Relaxed structures: CuIrI6

In CuIrI6, every Ir atom was replaced by Ru, Rh or Pt. Each began in the structure of CuIrI6, and the atoms and the lattice relaxed within its symmetry.

CuIrI6 (C2/m), relaxed in r2SCAN+D3(BJ) (VASP):
{"group": "C2/m", "cell": {"a": 7.119, "b": 11.308, "c": 7.136, "beta": 114.96}, "sites": [["Cu", "2a", 0, 0, 0], ["I", "4i", 0.2172, 0.5, 0.2739], ["I", "8j", 0.2396, 0.1593, 0.2469], ["Ir", "2d", 0, 0.5, 0.5]]}

CuRuI6 (C2/m), relaxed in rev-vdW-DF2 (VASP):
{"group": "C2/m", "cell": {"a": 7.059, "b": 11.071, "c": 7.019, "beta": 113.57}, "sites": [["Cu", "2a", 0, 0, 0], ["I", "4i", 0.2204, 0.5, 0.2685], ["I", "8j", 0.2429, 0.1646, 0.2466], ["Ru", "2d", 0, 0.5, 0.5]]}

CuRhI6 (C2/m), relaxed in rev-vdW-DF2 (VASP):
{"group": "C2/m", "cell": {"a": 7.129, "b": 10.898, "c": 7.139, "beta": 114.19}, "sites": [["Cu", "2a", 0, 0, 0], ["I", "4i", 0.2196, 0.5, 0.2722], ["I", "8j", 0.2411, 0.1649, 0.2473], ["Rh", "2d", 0, 0.5, 0.5]]}

CuPtI6 (C2/m), relaxed in rev-vdW-DF2 (VASP) (doubtful: two programs disagree under rev-vdW-DF2):
{"group": "C2/m", "cell": {"a": 7.073, "b": 11.084, "c": 7.08, "beta": 112.56}, "sites": [["Cu", "2a", 0, 0, 0], ["I", "4i", 0.2293, 0.5, 0.2672], ["I", "8j", 0.2453, 0.1646, 0.249], ["Pt", "2d", 0, 0.5, 0.5]]}
